Relaxed structures: LiCl

In LiCl, a fraction x of the Cl atoms was replaced by Br. Every composition used one cell of 8 atoms with 4 of these sites, and the atoms and the lattice relaxed.

Li4BrCl3 (Pm-3m), relaxed in PBEsol (VASP):
{"group": "Pm-3m", "cell": {"a": 5.16}, "sites": [["Br", "1b", 0.5, 0.5, 0.5], ["Cl", "3d", 0, 0, 0.5], ["Li", "1a", 0, 0, 0], ["Li", "3c", 0, 0.5, 0.5]]}

Li2BrCl (P4/mmm), relaxed in PBEsol (VASP):
{"group": "P4/mmm", "cell": {"a": 3.715, "c": 5.241}, "sites": [["Br", "1b", 0, 0, 0.5], ["Cl", "1c", 0.5, 0.5, 0], ["Li", "1a", 0, 0, 0], ["Li", "1d", 0.5, 0.5, 0.5]]}

Li4Br3Cl (Pm-3m), relaxed in PBEsol (VASP):
{"group": "Pm-3m", "cell": {"a": 5.333}, "sites": [["Br", "3c", 0, 0.5, 0.5], ["Cl", "1a", 0, 0, 0], ["Li", "1b", 0.5, 0.5, 0.5], ["Li", "3d", 0, 0, 0.5]]}
